Cubic SrYIr4 from first principles

This crystal was derived from CaYIr4 (F-43m) by replacing Ca by Sr.

How was it computed?
r2SCAN: meta-GGA DFT (our DFT code), gave the structure
HSE06: hybrid DFT (our DFT code), relaxed for itself

Computing times, on virtual CPUs of a shared AMD EPYC server
Method | k-points | One run
r2SCAN (our DFT code) | 8×8×8 | 30 s on 1 CPU
r2SCAN+SOC (VASP) | 8×8×8 | not given
mBEEF (VASP) | 8×8×8 | not given
HSE06 (our DFT code) | 7×7×7 | 43 s on 6 CPUs
N12-SX (VASP) | 6×6×6 | not given
One run is the wall time to compute the 6-atom cell from scratch, at fixed geometry with those k-points, plus any analysis of its bands, orbitals and charges, which differs between methods. N12-SX (VASP) takes its exact exchange from every second k-point along each axis.

The plasma energy is the unscreened one, from the bands' slopes on the Fermi surface, which was sampled on a fine grid of its own, and not on the k-mesh. It is not the plasmon's energy, which is shifted by transitions between bands. Among metals that have been measured, Drude fits to optical data mostly come within 10% of such values for simple and noble metals. They are up to about 40% lower for transition metals and their compounds, and lower still for strongly correlated ones. Spin-orbit coupling can matter with Ir: in tests on metals with 5d elements, it lowered the plasma energy by 5% typically and 17% at most. The product ρλ of resistivity and mean free path follows from the Fermi surface alone, which was sampled on a fine grid of its own, and not on the k-mesh. It assumes one mean free path λ for all electrons, and gives neither ρ nor λ by itself. The smaller it is, the less resistivity a thin film's or wire's surfaces add. As a guide to real films it is rough: among metals that have been measured, fits to resistivity against thickness match it for some, and are larger for most, at times tenfold. Spin-orbit coupling can matter with Ir: in tests on W and Pt, it raised ρλ by 10 to 25%. HSE06 tends to make a metal's bands too wide and its moments too large, so a GGA is often nearer to measurement.

What does the calculation predict?
Method | Formation energy (eV/atom) | Volume per atom (Å³) | Drude plasma energy (mean over directions), in eV | Resistivity times mean free path, ρλ (mean over directions), in 10⁻¹⁶ Ω m²
r2SCAN | −0.588 | 18.39 | 3.40 | 13.6
HSE06 | −0.551 | 18.20 | n/a | n/a

It has no band gap in r2SCAN, and the states at the Fermi level are mainly Ir d. It has none in HSE06 or N12-SX either.

What is known of its stability?
At 0 K, r2SCAN finds no imaginary vibration in a supercell of 48 atoms.

Where are the atoms?
Cubic, F-43m (No. 216), with a = 7.613 Å
Sr 4a (0, 0, 0)
Y 4c (1/4, 1/4, 1/4)
Ir 16e (0.125, 0.125, 0.625)